Relaxed structures: C10H12Cl2CuN4O2

In C10H12Cl2CuN4O2, every Cu atom was replaced by Ag or Au. Each began in the structure of C10H12Cl2CuN4O2, and the atoms and the lattice relaxed within its symmetry.

C10H12Cl2CuN4O2 (P-1), spin-polarized, relaxed in r2SCAN+D3(BJ):
{"group": "P-1", "cell": {"a": 3.752, "b": 7.32, "c": 11.382, "alpha": 89.98, "beta": 88.02, "gamma": 82.22}, "sites": [["C", "2i", 0.1783, 0.245, 0.4587], ["C", "2i", 0.3284, 0.2076, 0.6578], ["C", "2i", 0.3675, 0.0941, 0.7572], ["C", "2i", 0.4549, 0.6654, 0.1403], ["C", "2i", 0.4871, 0.559, 0.2406], ["Cl", "2i", 0.0761, 0.2077, 0.0934], ["Cu", "1d", 0.5, 0, 0], ["H", "2i", 0.0328, 0.6387, 0.528], ["H", "2i", 0.1087, 0.1545, 0.3901], ["H", "2i", 0.3089, 0.9535, 0.7562], ["H", "2i", 0.3652, 0.6158, 0.0587], ["H", "2i", 0.422, 0.4193, 0.238], ["H", "2i", 0.4309, 0.2965, 0.4369], ["N", "2i", 0.403, 0.3792, 0.658], ["N", "2i", 0.4717, 0.1599, 0.8568], ["O", "2i", 0.2106, 0.1329, 0.5623]]}

C10H12Cl2CuN4O2 (P-1), spin-polarized, relaxed in rVV10:
{"group": "P-1", "cell": {"a": 3.806, "b": 7.315, "c": 11.37, "alpha": 90.57, "beta": 92.65, "gamma": 98.54}, "sites": [["C", "2i", 0.1691, 0.7542, 0.5437], ["C", "2i", 0.3235, 0.7911, 0.3428], ["C", "2i", 0.362, 0.9049, 0.2433], ["C", "2i", 0.45, 0.3351, 0.8592], ["C", "2i", 0.4837, 0.442, 0.7588], ["Cl", "2i", 0.0712, 0.7848, 0.9023], ["Cu", "1d", 0.5, 0, 0], ["H", "2i", 0.0483, 0.3615, 0.4696], ["H", "2i", 0.1096, 0.8481, 0.6129], ["H", "2i", 0.2976, 0.045, 0.2439], ["H", "2i", 0.3554, 0.3843, 0.9407], ["H", "2i", 0.4153, 0.5815, 0.7615], ["H", "2i", 0.4176, 0.7003, 0.5649], ["N", "2i", 0.4017, 0.6191, 0.3429], ["N", "2i", 0.4715, 0.8396, 0.1435], ["O", "2i", 0.2019, 0.8663, 0.4386]]}

C10H12Cl2AgN4O2 (P-1), relaxed in rVV10:
{"group": "P-1", "cell": {"a": 3.821, "b": 7.406, "c": 11.549, "alpha": 91.98, "beta": 92.44, "gamma": 97.9}, "sites": [["Ag", "1d", 0.5, 0, 0], ["C", "2i", 0.1765, 0.7555, 0.5472], ["C", "2i", 0.3232, 0.7859, 0.3489], ["C", "2i", 0.3554, 0.8949, 0.2508], ["C", "2i", 0.4397, 0.3424, 0.8501], ["C", "2i", 0.4711, 0.4454, 0.7515], ["Cl", "2i", 0.0331, 0.7733, 0.8939], ["H", "2i", 0.0341, 0.3611, 0.4647], ["H", "2i", 0.1147, 0.85, 0.6157], ["H", "2i", 0.2815, 0.032, 0.2507], ["H", "2i", 0.3409, 0.3924, 0.9305], ["H", "2i", 0.3969, 0.5824, 0.7545], ["H", "2i", 0.4287, 0.706, 0.567], ["N", "2i", 0.4103, 0.6173, 0.3484], ["N", "2i", 0.4717, 0.8279, 0.1533], ["O", "2i", 0.1982, 0.8618, 0.4434]]}

C10H12Cl2AuN4O2 (P-1), relaxed in rVV10:
{"group": "P-1", "cell": {"a": 3.815, "b": 7.477, "c": 11.498, "alpha": 90.05, "beta": 92.86, "gamma": 99.32}, "sites": [["Au", "1d", 0.5, 0, 0], ["C", "2i", 0.1735, 0.7566, 0.5469], ["C", "2i", 0.3182, 0.7918, 0.3474], ["C", "2i", 0.3517, 0.9021, 0.2478], ["C", "2i", 0.458, 0.3335, 0.8515], ["C", "2i", 0.4881, 0.4363, 0.7506], ["Cl", "2i", 0.0618, 0.755, 0.8855], ["H", "2i", 0.0383, 0.3611, 0.4647], ["H", "2i", 0.1107, 0.8475, 0.6145], ["H", "2i", 0.2861, 0.0387, 0.2457], ["H", "2i", 0.3669, 0.3822, 0.9321], ["H", "2i", 0.4172, 0.5718, 0.7517], ["H", "2i", 0.4269, 0.7102, 0.5682], ["N", "2i", 0.4003, 0.6247, 0.3493], ["N", "2i", 0.4614, 0.8362, 0.1502], ["O", "2i", 0.1973, 0.8648, 0.4415]]}
